Relaxed structures: GaAlN2

The amount of Zn in GaAlN2 was varied, by putting it in place of one Al atom (site 2 of 3) in cells of 48 and 24 atoms. In each cell the atoms and the lattice relaxed.

Zn substituting for Al (site 2 of 3) in GaAlN2 (P3m1), 8.33% Zn, spin-polarized, relaxed in r2SCAN:
{"group": "P3m1", "cell": {"a": 6.276, "c": 15.428}, "sites": [["Al", "1b", "1/3", "2/3", 0.9961], ["Al", "1c", "2/3", "1/3", 0.6704], ["Al", "3d", 0.1674, 0.3349, 0.669], ["Al", "3d", 0.3327, 0.1663, 0.9973], ["Al", "3d", 0.5006, 0.0013, 0.8341], ["Ga", "1a", 0, 0, 0.3334], ["Ga", "1b", "1/3", "2/3", 0.5025], ["Ga", "1c", "2/3", "1/3", 0.1643], ["Ga", "3d", 0.1666, 0.3332, 0.1632], ["Ga", "3d", 0.3337, 0.1668, 0.5037], ["Ga", "3d", 0.5, 0.0001, 0.3333], ["N", "1a", 0, 0, 0.4595], ["N", "1a", 0, 0, 0.9646], ["N", "1b", "1/3", "2/3", 0.1191], ["N", "1b", "1/3", "2/3", 0.6277], ["N", "1c", "2/3", "1/3", 0.2903], ["N", "1c", "2/3", "1/3", 0.7934], ["N", "3d", 0.1667, 0.3334, 0.2898], ["N", "3d", 0.1755, 0.351, 0.7903], ["N", "3d", 0.3337, 0.1669, 0.6303], ["N", "3d", 0.335, 0.1675, 0.1204], ["N", "3d", 0.5003, 0.0005, 0.9572], ["N", "3d", 0.5003, 0.0006, 0.459], ["Zn", "1a", 0, 0, 0.8356]]}

Zn substituting for Al (site 2 of 3) in GaAlN2 (P3m1), 8.33% Zn, spin-polarized, relaxed in PBEsol:
{"group": "P3m1", "cell": {"a": 6.281, "c": 15.433}, "sites": [["Al", "1b", "1/3", "2/3", 0.9961], ["Al", "1c", "2/3", "1/3", 0.6703], ["Al", "3d", 0.1673, 0.3347, 0.6692], ["Al", "3d", 0.3327, 0.1664, 0.9972], ["Al", "3d", 0.5005, 0.001, 0.834], ["Ga", "1a", 0, 0, 0.3334], ["Ga", "1b", "1/3", "2/3", 0.5025], ["Ga", "1c", "2/3", "1/3", 0.1643], ["Ga", "3d", 0.1666, 0.3332, 0.1633], ["Ga", "3d", 0.3336, 0.1668, 0.5036], ["Ga", "3d", 0.5, 0, 0.3333], ["N", "1a", 0, 0, 0.4594], ["N", "1a", 0, 0, 0.9643], ["N", "1b", "1/3", "2/3", 0.1194], ["N", "1b", "1/3", "2/3", 0.6276], ["N", "1c", "2/3", "1/3", 0.2903], ["N", "1c", "2/3", "1/3", 0.7934], ["N", "3d", 0.1667, 0.3334, 0.2898], ["N", "3d", 0.1747, 0.3494, 0.7905], ["N", "3d", 0.3337, 0.1669, 0.63], ["N", "3d", 0.3349, 0.1674, 0.1206], ["N", "3d", 0.5002, 0.0005, 0.9574], ["N", "3d", 0.5003, 0.0005, 0.459], ["Zn", "1a", 0, 0, 0.8352]]}

Zn substituting for Al (site 2 of 3) in GaAlN2 (P3m1), 16.7% Zn, relaxed in r2SCAN:
24
Lattice="1.5693 -2.7181 0 -3.1386 0 0 0 0 -30.9574" pbc="T T T"
Al 0 0 -30.885
N -1.569 -0.906 -30.273
Al -1.569 -0.906 -28.379
N 0 -1.812 -27.763
Al 0 -1.812 -25.868
N 0 0 -25.269
Ga 0 0 -23.31
N -1.569 -0.906 -22.641
Ga -1.569 -0.906 -20.692
N 0 -1.812 -20.032
Ga 0 -1.812 -18.074
N 0 0 -17.417
Al 0 0 -15.497
N -1.569 -0.906 -14.957
Zn -1.569 -0.906 -12.968
N 0 -1.812 -12.151
Al 0 -1.812 -10.276
N 0 0 -9.667
Ga 0 0 -7.716
N -1.569 -0.906 -7.041
Ga -1.569 -0.906 -5.098
N 0 -1.812 -4.432
Ga 0 -1.812 -2.488
N 0 0 -1.811
